Computed properties of PdAuAgIn (Pmmm)

This crystal was derived from PdAuCuIn (Pmmm) by replacing Cu by Ag.

The geometry is from r2SCAN (our DFT code, 500 eV cutoff) under symmetry constraints. Values from PBEsol (our DFT code) follow a separate relaxation.

Computing times, on virtual CPUs of a shared AMD EPYC server
Method | k-points | One run
r2SCAN (our DFT code) | 10×11×10 | 82 s on 1 CPU
PBEsol (our DFT code) | 10×11×10 | 56 s on 1 CPU
MS-B86bl (VASP) | 10×11×10 | not given
TPSS (VASP) | 10×11×10 | not given
HSE06 (our DFT code) | 8×9×8 | 2.1 min on 4 CPUs
HSEsol+SOC (our DFT code) | 8×9×8 | 2.8 min on 16 CPUs
One run is the wall time to compute the 4-atom cell from scratch, at fixed geometry with those k-points, plus any analysis of its bands, orbitals and charges, which differs between methods.

The plasma energy is the unscreened one, from the bands' slopes on the Fermi surface, which was sampled on a fine grid of its own, and not on the k-mesh. It is not the plasmon's energy, which is shifted by transitions between bands. Among metals that have been measured, Drude fits to optical data mostly come within 10% of such values for simple and noble metals. They are up to about 40% lower for transition metals and their compounds, and lower still for strongly correlated ones. The mean over directions is a root mean square. Spin-orbit coupling can matter with Au: in tests on metals with 5d elements, it lowered the plasma energy by 5% typically and 17% at most. The resistivity is only the part that phonons cause in a perfect, ordered crystal, by the Boltzmann equation with harmonic phonons and no thermal expansion. In tests, half of 74 compounds measured 1.1 to 2 times r2SCAN's value, or 1.2 to 2.1 times PBEsol's, in part from their defects. A quarter measured more, carbides often several times as much, and a few about a third less than was computed. Spin-orbit coupling is left out, and can matter with Au: in tests with Ta, W, Re, Ir and Pt, leaving it out put the resistivity 4 to 36% low. The mean over directions is the inverse of the mean conductivity, and is near a polycrystal's value.

The crystal is orthorhombic, Pmmm (No. 47), with a = 3.913 Å, b = 4.147 Å, c = 4.298 Å. Its sites are Ag 1d (1/2, 0, 1/2); Pd 1a (0, 0, 0); In 1f (1/2, 1/2, 0); Au 1g (0, 1/2, 1/2).

Property | r2SCAN | PBEsol
Formation energy (eV/atom) | −0.297 | −0.282
Volume per atom (Å³) | 17.44 | 16.95
Resistivity from phonons at 300 K (mean over directions), in μΩ cm | 9.25 | 8.86
Drude plasma energy (mean over directions), in eV | 7.05 | 6.89

It has no band gap in r2SCAN. It has none in HSE06 or HSEsol+SOC either. Local-orbital BLYP in the program SIESTA disagrees on the volume per atom, giving 19.71 Å³.

At 0 K, r2SCAN finds no imaginary vibration in a supercell of 144 atoms.